Relaxed structures: GaB2P3

One point defect at a time was put into GaB2P3: B vacancy (site 2 of 4); P vacancy (site 5 of 6); P vacancy (site 6 of 6). The perfect cell has 48 atoms. Its lattice was held, and the atoms relaxed.

A neutral B vacancy (site 2 of 4) in GaB2P3 (P3m1), 48-atom cell, relaxed in r2SCAN:
{"group": "P3m1", "cell": {"a": 6.823, "c": 17.047}, "sites": [["B", "1b", "1/3", "2/3", 0.9907], ["B", "1c", "2/3", "1/3", 0.1448], ["B", "1c", "2/3", "1/3", 0.6878], ["B", "3d", 0.1654, 0.3307, 0.6889], ["B", "3d", 0.1667, 0.3335, 0.1427], ["B", "3d", 0.3358, 0.1679, 0.9906], ["B", "3d", 0.5014, 0.0028, 0.8392], ["Ga", "1a", 0, 0, 0.3159], ["Ga", "1b", "1/3", "2/3", 0.5122], ["Ga", "3d", 0.001, 0.5005, 0.3164], ["Ga", "3d", 0.3322, 0.1661, 0.5123], ["P", "1a", 0, 0, 0.1789], ["P", "1a", 0, 0, 0.727], ["P", "1b", "1/3", "2/3", 0.3778], ["P", "1b", "1/3", "2/3", 0.8756], ["P", "1c", "2/3", "1/3", 0.0305], ["P", "1c", "2/3", "1/3", 0.5725], ["P", "3d", 0.0006, 0.5003, 0.1797], ["P", "3d", 0.1668, 0.3335, 0.027], ["P", "3d", 0.1669, 0.3337, 0.5736], ["P", "3d", 0.3331, 0.1666, 0.3773], ["P", "3d", 0.352, 0.176, 0.8765], ["P", "3d", 0.5001, 0.0003, 0.7243]]}

A neutral B vacancy (site 2 of 4) in GaB2P3 (P3m1), 48-atom cell, relaxed in PBEsol:
{"group": "P3m1", "cell": {"a": 6.772, "c": 17.029}, "sites": [["B", "1b", "1/3", "2/3", 0.9904], ["B", "1c", "2/3", "1/3", 0.1436], ["B", "1c", "2/3", "1/3", 0.6892], ["B", "3d", 0.1653, 0.3306, 0.6906], ["B", "3d", 0.1668, 0.3335, 0.1418], ["B", "3d", 0.3352, 0.1676, 0.9902], ["B", "3d", 0.5012, 0.0024, 0.8399], ["Ga", "1a", 0, 0, 0.3143], ["Ga", "1b", "1/3", "2/3", 0.5127], ["Ga", "3d", 0.0014, 0.5007, 0.3149], ["Ga", "3d", 0.3318, 0.1659, 0.5123], ["P", "1a", 0, 0, 0.1774], ["P", "1a", 0, 0, 0.7296], ["P", "1b", "1/3", "2/3", 0.3784], ["P", "1b", "1/3", "2/3", 0.8755], ["P", "1c", "2/3", "1/3", 0.0291], ["P", "1c", "2/3", "1/3", 0.5741], ["P", "3d", 0.0004, 0.5002, 0.1782], ["P", "3d", 0.1667, 0.3333, 0.0262], ["P", "3d", 0.1668, 0.3335, 0.5757], ["P", "3d", 0.3331, 0.1666, 0.3776], ["P", "3d", 0.3475, 0.1738, 0.8759], ["P", "3d", 0.5001, 0.0002, 0.7252]]}

A neutral P vacancy (site 5 of 6) in GaB2P3 (P3m1), 48-atom cell, relaxed in r2SCAN (doubtful: the result may have an error that comes from the set-up or the analysis):
{"group": "P3m1", "cell": {"a": 6.823, "c": 17.047}, "sites": [["B", "1a", 0, 0, 0.8421], ["B", "1b", "1/3", "2/3", 0.9818], ["B", "1c", "2/3", "1/3", 0.1457], ["B", "1c", "2/3", "1/3", 0.6852], ["B", "3d", 0.1662, 0.3323, 0.6891], ["B", "3d", 0.2363, 0.4726, 0.1357], ["B", "3d", 0.3348, 0.1674, 0.9956], ["B", "3d", 0.5013, 0.0025, 0.8393], ["Ga", "1a", 0, 0, 0.2727], ["Ga", "1b", "1/3", "2/3", 0.5158], ["Ga", "3d", 0.3301, 0.1651, 0.51], ["Ga", "3d", 0.5051, 0.0102, 0.3263], ["P", "1a", 0, 0, 0.7267], ["P", "1b", "1/3", "2/3", 0.3818], ["P", "1b", "1/3", "2/3", 0.8705], ["P", "1c", "2/3", "1/3", 0.0312], ["P", "1c", "2/3", "1/3", 0.5695], ["P", "3d", 0.1651, 0.3302, 0.5746], ["P", "3d", 0.173, 0.3461, 0.0283], ["P", "3d", 0.2935, 0.1468, 0.3759], ["P", "3d", 0.3332, 0.1666, 0.8788], ["P", "3d", 0.5015, 0.003, 0.7242], ["P", "3d", 0.5037, 0.0073, 0.1884]]}

A neutral P vacancy (site 5 of 6) in GaB2P3 (P3m1), 48-atom cell, relaxed in PBEsol (doubtful: the result may have an error that comes from the set-up or the analysis):
{"group": "P3m1", "cell": {"a": 6.772, "c": 17.029}, "sites": [["B", "1a", 0, 0, 0.8427], ["B", "1b", "1/3", "2/3", 0.9818], ["B", "1c", "2/3", "1/3", 0.1455], ["B", "1c", "2/3", "1/3", 0.685], ["B", "3d", 0.1661, 0.3322, 0.6903], ["B", "3d", 0.237, 0.4739, 0.1355], ["B", "3d", 0.3345, 0.1672, 0.9958], ["B", "3d", 0.5016, 0.0032, 0.8397], ["Ga", "1a", 0, 0, 0.2645], ["Ga", "1b", "1/3", "2/3", 0.5162], ["Ga", "3d", 0.3284, 0.1642, 0.509], ["Ga", "3d", 0.507, 0.014, 0.3271], ["P", "1a", 0, 0, 0.7274], ["P", "1b", "1/3", "2/3", 0.3824], ["P", "1b", "1/3", "2/3", 0.8702], ["P", "1c", "2/3", "1/3", 0.0311], ["P", "1c", "2/3", "1/3", 0.569], ["P", "3d", 0.1647, 0.3295, 0.576], ["P", "3d", 0.173, 0.346, 0.0281], ["P", "3d", 0.2819, 0.141, 0.3748], ["P", "3d", 0.3333, 0.1666, 0.8791], ["P", "3d", 0.5017, 0.0034, 0.7245], ["P", "3d", 0.5047, 0.0094, 0.1888]]}

A neutral P vacancy (site 6 of 6) in GaB2P3 (P3m1), 48-atom cell, relaxed in r2SCAN:
{"group": "P3m1", "cell": {"a": 6.823, "c": 17.047}, "sites": [["B", "1a", 0, 0, 0.1627], ["B", "1a", 0, 0, 0.6885], ["B", "1b", "1/3", "2/3", 0.8278], ["B", "1c", "2/3", "1/3", 0.9915], ["B", "3d", 0.0018, 0.5009, 0.1465], ["B", "3d", 0.2344, 0.4687, 0.9809], ["B", "3d", 0.3348, 0.1674, 0.8413], ["B", "3d", 0.5004, 0.0008, 0.686], ["Ga", "1b", "1/3", "2/3", 0.3189], ["Ga", "1c", "2/3", "1/3", 0.5125], ["Ga", "3d", 0.1663, 0.3325, 0.5124], ["Ga", "3d", 0.3376, 0.1688, 0.318], ["P", "1a", 0, 0, 0.5733], ["P", "1b", "1/3", "2/3", 0.1818], ["P", "1b", "1/3", "2/3", 0.7171], ["P", "1c", "2/3", "1/3", 0.3804], ["P", "1c", "2/3", "1/3", 0.8769], ["P", "3d", 0.1658, 0.3316, 0.3776], ["P", "3d", 0.173, 0.3459, 0.8737], ["P", "3d", 0.3302, 0.1651, 0.1816], ["P", "3d", 0.3331, 0.1666, 0.7248], ["P", "3d", 0.5008, 0.0016, 0.5717], ["P", "3d", 0.503, 0.006, 0.0325]]}

A neutral P vacancy (site 6 of 6) in GaB2P3 (P3m1), 48-atom cell, relaxed in PBEsol:
{"group": "P3m1", "cell": {"a": 6.772, "c": 17.029}, "sites": [["B", "1a", 0, 0, 0.1614], ["B", "1a", 0, 0, 0.6898], ["B", "1b", "1/3", "2/3", 0.8284], ["B", "1c", "2/3", "1/3", 0.9914], ["B", "3d", 0.0009, 0.5005, 0.1459], ["B", "3d", 0.2353, 0.4707, 0.9805], ["B", "3d", 0.3343, 0.1671, 0.842], ["B", "3d", 0.5004, 0.0008, 0.6875], ["Ga", "1b", "1/3", "2/3", 0.3173], ["Ga", "1c", "2/3", "1/3", 0.5134], ["Ga", "3d", 0.1661, 0.3321, 0.5118], ["Ga", "3d", 0.3405, 0.1702, 0.3159], ["P", "1a", 0, 0, 0.5749], ["P", "1b", "1/3", "2/3", 0.1801], ["P", "1b", "1/3", "2/3", 0.7179], ["P", "1c", "2/3", "1/3", 0.3823], ["P", "1c", "2/3", "1/3", 0.877], ["P", "3d", 0.1652, 0.3304, 0.3775], ["P", "3d", 0.1729, 0.3457, 0.8737], ["P", "3d", 0.3304, 0.1652, 0.1801], ["P", "3d", 0.3331, 0.1666, 0.7257], ["P", "3d", 0.5003, 0.0006, 0.5736], ["P", "3d", 0.5039, 0.0077, 0.0322]]}
